Relaxed structures: Ba2HfZrF12

In Ba2HfZrF12, every Ba atom was replaced by Sr or Pb. Each began in the structure of Ba2HfZrF12, and the atoms and the lattice relaxed within its symmetry.

Sr2HfZrF12 (C222), relaxed in PBEsol (GPAW):
{"group": "C222", "cell": {"a": 7.497, "b": 10.875, "c": 5.325}, "sites": [["F", "8l", 0.0606, 0.1277, 0.7385], ["F", "8l", 0.0614, 0.3716, 0.7381], ["F", "8l", 0.2488, 0.4232, 0.1524], ["Hf", "2b", 0, 0.5, 0], ["Sr", "4k", 0.25, 0.25, 0.4543], ["Zr", "2a", 0, 0, 0]]}

Sr2HfZrF12 (C222), relaxed in r2SCAN (VASP):
{"group": "C222", "cell": {"a": 7.506, "b": 10.937, "c": 5.318}, "sites": [["F", "8l", 0.0598, 0.1291, 0.7382], ["F", "8l", 0.0618, 0.373, 0.7407], ["F", "8l", 0.248, 0.4247, 0.1541], ["Hf", "2b", 0, 0.5, 0], ["Sr", "4k", 0.25, 0.25, 0.4517], ["Zr", "2a", 0, 0, 0]]}

Pb2HfZrF12 (C222), relaxed in PBEsol (GPAW):
{"group": "C222", "cell": {"a": 7.488, "b": 11.098, "c": 5.355}, "sites": [["F", "8l", 0.0621, 0.1272, 0.743], ["F", "8l", 0.0626, 0.3721, 0.7428], ["F", "8l", 0.2488, 0.428, 0.1565], ["Hf", "2b", 0, 0.5, 0], ["Pb", "4k", 0.25, 0.25, 0.471], ["Zr", "2a", 0, 0, 0]]}

Pb2HfZrF12 (C222), relaxed in r2SCAN (VASP):
{"group": "C222", "cell": {"a": 7.502, "b": 11.199, "c": 5.314}, "sites": [["F", "8l", 0.0618, 0.1289, 0.7434], ["F", "8l", 0.0632, 0.3729, 0.746], ["F", "8l", 0.2481, 0.4306, 0.1614], ["Hf", "2b", 0, 0.5, 0], ["Pb", "4k", 0.25, 0.25, 0.4654], ["Zr", "2a", 0, 0, 0]]}

Sr2HfZrF12 (C222), held on the lattice of Ba2HfZrF12, relaxed in HSE06 (VASP):
{"group": "C222", "cell": {"a": 7.629, "b": 11.368, "c": 5.536}, "sites": [["F", "8l", 0.0586, 0.1251, 0.7452], ["F", "8l", 0.0606, 0.3766, 0.7475], ["F", "8l", 0.2482, 0.4256, 0.1481], ["Hf", "2b", 0, 0.5, 0], ["Sr", "4k", 0.25, 0.25, 0.4688], ["Zr", "2a", 0, 0, 0]]}

Sr2HfZrF12 (C222), held on the lattice of Ba2HfZrF12, relaxed in PBEsol (GPAW):
{"group": "C222", "cell": {"a": 7.577, "b": 11.391, "c": 5.48}, "sites": [["F", "8l", 0.0595, 0.125, 0.7447], ["F", "8l", 0.0605, 0.3745, 0.7444], ["F", "8l", 0.2487, 0.4262, 0.1509], ["Hf", "2b", 0, 0.5, 0], ["Sr", "4k", 0.25, 0.25, 0.4679], ["Zr", "2a", 0, 0, 0]]}

Sr2HfZrF12 (C222), held on the lattice of Ba2HfZrF12, relaxed in r2SCAN (VASP):
{"group": "C222", "cell": {"a": 7.578, "b": 11.501, "c": 5.438}, "sites": [["F", "8l", 0.059, 0.1267, 0.7444], ["F", "8l", 0.0611, 0.3756, 0.7471], ["F", "8l", 0.2481, 0.4282, 0.1544], ["Hf", "2b", 0, 0.5, 0], ["Sr", "4k", 0.25, 0.25, 0.4616], ["Zr", "2a", 0, 0, 0]]}
